Monoclinic Sn8Ge3Si5 from first principles

The starting structure is that of Sn (Fd-3m), with 5/16 of the Sn replaced by Si and 3/16 of the Sn replaced by Ge in one ordered arrangement.

Method
Structure relaxed by r2SCAN in the program VASP. Relaxed separately: PBEsol (GPAW) and the machine-learned potential PET-OMAD-S.

Computing times, on virtual CPUs of a shared Intel Xeon server
Method | k-points | One run
r2SCAN (VASP) | 4×7×3 | not given
PBEsol (GPAW) | 4×7×3 | 2.6 min on 8 CPUs
PET-OMAD-S | n/a | under 1 s on 1 CPU
One run is the wall time to compute the 16-atom cell from scratch, at fixed geometry with those k-points, plus any analysis of its bands, orbitals and charges, which differs between methods.

The density of states is a broadened average over interpolated bands, and can be 20% or more from the value at the Fermi level itself.

Structure
The crystal is monoclinic, Pm (No. 6), with a = 8.587 Å, b = 4.240 Å, c = 12.816 Å, β = 109.4°. Its sites are Si 1a (0.125, 0, 0.2601), 1b (0.490, 1/2, 0.4669), 1a (0.632, 0, 0.2471), 1b (0.742, 1/2, 0.0106), 1a (0.693, 0, 0.9063); Ge 1a (0.927, 0, 0.3619), 1a (0.435, 0, 0.3573), 1b (0.586, 1/2, 0.1384); Sn 1a (0.850, 0, 0.7642), 1b (0.780, 1/2, 0.6153), 1b (0.991, 1/2, 0.4909), 1b (0.053, 1/2, 0.1368), 1b (0.271, 1/2, 0.0167), 1a (0.189, 0, 0.8706), 1a (0.405, 0, 0.7525), 1b (0.329, 1/2, 0.6045).

Properties
Formation energy (eV/atom): r2SCAN gives 0.141, PBEsol gives 0.119, PET-OMAD-S gives 0.110
Volume per atom (Å³): r2SCAN gives 27.50, PBEsol gives 27.20, PET-OMAD-S gives 27.10
Bulk modulus (GPa): PET-OMAD-S gives 54
Density of states within 0.4 eV of E_F (states/eV per atom): r2SCAN gives 0.09, PBEsol gives 0.13

It has no band gap in r2SCAN.

Stability
At 0 K, PET-OMAD-S finds no imaginary vibration in a supercell of 32 atoms. In r2SCAN it is unstable against its elements.